Relaxed structures: LaCu2Ge2

In LaCu2Ge2, one Ge atom in 10 was replaced by Al or Zn. All runs used one cell of 25 atoms, in which the atoms and the lattice relaxed.

LaCu2Ge2 (I4/mmm), relaxed in PBE (Quantum ESPRESSO):
{"group": "I4/mmm", "cell": {"a": 4.24, "c": 10.217}, "sites": [["Cu", "4d", 0, 0.5, 0.25], ["Ge", "4e", 0, 0, 0.3746], ["La", "2a", 0, 0, 0]]}

Al substituting for Ge in LaCu2Ge2 (I4/mmm), 1 in 10, relaxed in PBE (Quantum ESPRESSO):
{"group": "I4", "cell": {"a": 9.504, "c": 10.202}, "sites": [["Al", "2a", 0, 0, 0.4304], ["Cu", "4b", 0, 0.5, 0.0494], ["Cu", "8c", 0.0977, 0.8037, 0.0497], ["Cu", "8c", 0.0995, 0.7985, 0.5504], ["Ge", "2a", 0, 0, 0.1821], ["Ge", "8c", 0.1012, 0.2998, 0.9248], ["Ge", "8c", 0.1015, 0.3002, 0.6728], ["La", "2a", 0, 0, 0.7972], ["La", "8c", 0.1003, 0.302, 0.3001]]}

Zn substituting for Ge in LaCu2Ge2 (I4/mmm), 1 in 10, relaxed in PBE (Quantum ESPRESSO):
{"group": "I4", "cell": {"a": 9.498, "c": 10.197}, "sites": [["Cu", "4b", 0, 0.5, 0.0491], ["Cu", "8c", 0.0965, 0.8052, 0.0496], ["Cu", "8c", 0.0998, 0.7971, 0.552], ["Ge", "2a", 0, 0, 0.1842], ["Ge", "8c", 0.1016, 0.2999, 0.9241], ["Ge", "8c", 0.102, 0.3004, 0.6722], ["La", "2a", 0, 0, 0.7947], ["La", "8c", 0.0998, 0.3017, 0.3003], ["Zn", "2a", 0, 0, 0.4301]]}
